Relaxed structures: Al5P4As

One point defect at a time was put into Al5P4As: Al vacancy (site 3 of 5); P vacancy (site 1 of 4). The perfect cell has 30 atoms. Its lattice was held, and the atoms relaxed.

A neutral Al vacancy (site 3 of 5) in Al5P4As (R3m), 30-atom cell, spin-polarized, relaxed in PBE (VASP):
29
Lattice="0 -6.7972 0 -5.8866 3.3986 0 1.9622 -1.1329 -16.0221" pbc="T T T"
P -3.923 -2.254 -15.269
P 0.011 -2.272 -15.27
P -1.972 1.126 -15.269
Al 0.068 -2.305 -12.87
Al -3.926 -2.182 -12.869
Al -2.035 1.092 -12.869
As -1.962 -3.399 -12.021
As 0.001 0 -12.021
As -3.924 0 -11.722
Al -1.957 -3.39 -9.533
Al -0.004 -0.009 -9.533
P -3.915 -4.534 -8.791
P 0.006 -4.538 -8.791
P -1.976 -1.125 -8.801
Al 0.011 -4.525 -6.419
Al -1.975 -1.125 -6.429
Al -3.925 2.253 -6.419
P -1.96 -5.664 -5.613
P -3.923 -2.268 -5.613
P -0.003 -2.264 -5.61
Al -1.96 -5.663 -3.225
Al -3.924 -2.268 -3.225
Al -0.004 -2.264 -3.218
P 0.001 -6.793 -2.427
P -1.965 -3.401 -2.427
P -3.921 -0.002 -2.431
Al 0.001 -6.795 -0.033
Al -1.964 -3.401 -0.033
Al -3.923 -0.001 -0.034

A neutral P vacancy (site 1 of 4) in Al5P4As (R3m), 30-atom cell, spin-polarized, relaxed in PBE (VASP):
29
Lattice="0 -6.7972 0 -5.8866 3.3986 0 1.9622 -1.1329 -16.0221" pbc="T T T"
Al 0.024 -4.43 -15.934
Al -1.877 -1.182 -15.92
Al 1.887 -1.205 -15.934
P -1.947 -5.655 -15.254
P -3.925 -2.283 -15.254
Al -0.008 -2.261 -13.365
Al -1.967 -5.659 -12.885
Al -3.931 -2.264 -12.885
As -1.888 -3.348 -12.109
As -0.007 -0.09 -12.109
As -4.01 0.05 -12.113
Al -1.929 -3.378 -9.6
Al -3.953 0.017 -9.602
Al -0.001 -0.039 -9.6
P 0.001 -4.555 -8.792
P -3.904 -4.521 -8.792
P -1.98 -1.123 -8.778
Al -3.919 -4.527 -6.378
Al -0.001 -4.538 -6.378
Al -1.97 -1.128 -6.359
P 0.006 -2.269 -5.571
P -1.963 -5.654 -5.549
P -3.933 -2.27 -5.549
Al 0.01 -2.272 -3.152
Al -1.966 -5.654 -3.134
Al -3.935 -2.268 -3.134
P -1.959 -3.362 -2.327
P -3.901 -0.014 -2.319
P -0.03 -0.021 -2.327
